Relaxed structures: InAl3P4

In InAl3P4, one Al atom in 12 (site 2 of 3) was replaced by B, Si or Zn. All runs used one cell of 32 atoms, in which the atoms and the lattice relaxed.

B substituting for Al (site 2 of 3) in InAl3P4 (Pm), 1 in 12, relaxed in r2SCAN:
32
Lattice="-6.3972 0 6.7673 6.4027 0 6.7725 6.3999 7.7724 0.0026" pbc="T T T"
P 2.547 3.884 1.087
In 6.418 7.703 1.066
Al 3.203 1.947 2.28
Al 3.112 5.829 2.314
P 5.465 5.829 2.417
P 2.394 1.92 4.528
Al 0.008 1.986 4.511
P 2.09 5.829 4.511
Al 6.372 5.829 4.547
P 8.741 5.829 4.527
P -0.727 4.12 5.399
P -0.884 0.016 5.566
Al 3.125 3.917 5.604
P 5.516 3.87 5.569
Al 3.125 7.741 5.604
Al 9.672 7.726 5.589
In 0.021 3.955 7.834
P 2.55 0.002 7.857
P 2.558 3.915 7.908
In 6.415 3.922 7.938
P 2.558 7.744 7.908
In 6.415 7.737 7.938
Al 3.206 1.939 9.05
P 5.553 1.902 9.114
P -0.847 1.984 9.111
Al 3.275 5.829 9.118
P 5.647 5.829 9.407
Al 0.011 1.9 11.281
P 2.397 1.966 11.298
B 6.4 5.829 11.274
P 5.676 7.538 12.172
Al 3.275 3.932 12.356

B substituting for Al (site 2 of 3) in InAl3P4 (Pm), 1 in 12, relaxed in PBEsol:
32
Lattice="-6.3746 0 6.7442 6.3818 0 6.7511 6.3782 7.7537 0.0034" pbc="T T T"
P 2.536 3.875 1.08
In 6.396 7.681 1.06
Al 3.187 1.943 2.274
Al 3.09 5.815 2.309
P 5.441 5.815 2.408
P 2.39 1.912 4.518
Al 0.009 1.982 4.499
P 2.068 5.815 4.497
Al 6.351 5.815 4.537
P 8.711 5.815 4.516
P -0.712 4.122 5.374
P -0.884 0.017 5.552
Al 3.108 3.912 5.583
P 5.494 3.86 5.555
Al 3.108 7.718 5.583
Al 9.651 7.705 5.57
P 2.54 0.002 7.828
In 0.021 3.95 7.804
P 2.549 3.908 7.883
In 6.393 3.915 7.915
P 2.549 7.723 7.883
In 6.393 7.716 7.915
Al 3.191 1.934 9.021
P 5.538 1.894 9.08
P -0.84 1.983 9.076
Al 3.27 5.815 9.091
P 5.638 5.815 9.386
Al 0.013 1.895 11.246
B 6.386 5.815 11.24
P 2.393 1.965 11.266
P 5.67 7.509 12.125
Al 3.276 3.925 12.314

Si substituting for Al (site 2 of 3) in InAl3P4 (Pm), 1 in 12, relaxed in r2SCAN:
32
Lattice="-6.4376 0 6.8299 6.4439 0 6.8359 6.4407 7.854 0.003" pbc="T T T"
P 2.57 3.921 1.116
In 6.465 7.826 1.141
Al 3.224 1.964 2.311
Al 3.189 5.89 2.298
P 5.536 5.89 2.426
Al 0.008 1.958 4.545
P 2.395 1.954 4.561
P 2.31 5.89 4.555
Al 6.422 5.89 4.578
P 8.815 5.89 4.572
P -0.868 0.002 5.59
P 5.572 3.925 5.593
P -0.81 3.981 5.551
Al -3.25 0.01 5.668
Al 3.191 3.917 5.671
Al 9.664 7.842 5.655
P 2.573 0.006 7.949
In 0.033 0.011 7.961
P 2.571 3.936 7.974
In 6.474 3.916 7.964
In 0.028 3.955 7.971
P 2.571 7.845 7.974
Al 3.227 1.963 9.144
P -0.864 1.973 9.22
P 5.577 1.954 9.223
Al 3.227 5.89 9.173
P 5.605 5.89 9.292
Al 0.011 1.969 11.378
P 2.399 1.973 11.394
Si 6.428 5.89 11.381
P 5.634 7.8 12.386
Al 3.227 3.939 12.484

Si substituting for Al (site 2 of 3) in InAl3P4 (Pm), 1 in 12, relaxed in PBEsol:
32
Lattice="-6.4148 0 6.8122 6.4237 0 6.8207 6.4193 7.8345 0.0042" pbc="T T T"
P 2.561 3.911 1.112
In 6.445 7.804 1.14
Al 3.209 1.959 2.307
Al 3.17 5.876 2.294
P 5.515 5.876 2.421
Al 0.011 1.952 4.534
P 2.3 5.876 4.547
P 2.392 1.948 4.552
Al 6.403 5.876 4.57
P 8.788 5.876 4.564
P -0.801 3.974 5.539
P -0.865 0.003 5.579
P 5.554 3.914 5.583
Al 9.636 7.821 5.642
Al -3.242 0.009 5.654
Al 3.177 3.908 5.658
In 0.036 0.012 7.94
P 2.565 0.007 7.928
In 6.455 3.906 7.945
In 0.03 3.948 7.952
P 2.563 3.927 7.956
P 2.563 7.824 7.956
Al 3.213 1.958 9.123
P 5.561 1.949 9.198
P -0.858 1.968 9.194
Al 3.216 5.876 9.154
P 5.591 5.876 9.265
Al 0.016 1.965 11.35
P 2.396 1.969 11.369
Si 6.41 5.876 11.354
P 5.623 7.778 12.36
Al 3.221 3.931 12.454

Zn substituting for Al (site 2 of 3) in InAl3P4 (Pm), 1 in 12, relaxed in r2SCAN:
32
Lattice="-6.5024 0 6.8183 6.5052 0 6.821 6.5038 7.8199 0.0013" pbc="T T T"
In 0.022 0.011 1.078
P 2.563 3.916 1.134
Al 3.241 1.956 2.314
Al 3.258 5.865 2.339
P 5.626 5.865 2.376
Al 6.522 5.865 4.542
Al 0.006 1.973 4.563
P 2.4 1.963 4.56
P 2.42 5.865 4.56
P 8.91 5.865 4.56
P -0.852 0.001 5.571
P -0.877 3.914 5.558
Al 3.262 3.93 5.644
P 5.652 3.909 5.572
Al 3.262 7.8 5.644
Al 3.26 0.008 5.66
P -3.939 0.004 7.938
In 0.023 3.899 7.897
P 2.565 3.906 7.939
In 6.525 3.937 7.945
In 6.525 7.793 7.945
P 9.068 7.813 7.955
Al 3.242 1.954 9.134
Al 3.252 5.865 9.126
P -0.894 1.95 9.217
P 5.609 1.96 9.218
P 5.599 5.865 9.25
Al 0.007 1.937 11.383
P 2.401 1.947 11.379
Zn 6.558 5.865 11.389
P 5.629 7.815 12.379
Al 3.261 3.902 12.479

Zn substituting for Al (site 2 of 3) in InAl3P4 (Pm), 1 in 12, relaxed in PBEsol:
32
Lattice="-6.4832 0 6.797 6.4863 0 6.7998 6.4848 7.7974 0.0014" pbc="T T T"
In 0.021 0.013 1.072
P 2.552 3.906 1.129
Al 3.228 1.95 2.308
Al 3.246 5.848 2.333
P 5.611 5.848 2.364
P 2.395 1.957 4.548
P 2.404 5.848 4.547
Al 6.505 5.848 4.528
P 8.886 5.848 4.547
Al 0.008 1.969 4.552
P -0.869 3.916 5.536
P -0.849 0.001 5.555
Al 3.252 0.008 5.642
Al 3.252 3.919 5.627
P 5.635 3.897 5.556
Al 3.252 7.777 5.627
P -3.931 0.003 7.912
In 0.022 3.885 7.87
P 2.554 3.896 7.914
In 6.505 3.929 7.92
In 6.505 7.767 7.92
P 9.038 7.79 7.929
Al 3.23 1.948 9.106
Al 3.242 5.848 9.099
P -0.89 1.943 9.185
P 5.595 1.956 9.187
P 5.588 5.848 9.232
P 2.396 1.942 11.347
Al 0.01 1.929 11.35
Zn 6.544 5.848 11.356
P 5.617 7.78 12.336
Al 3.254 3.891 12.441
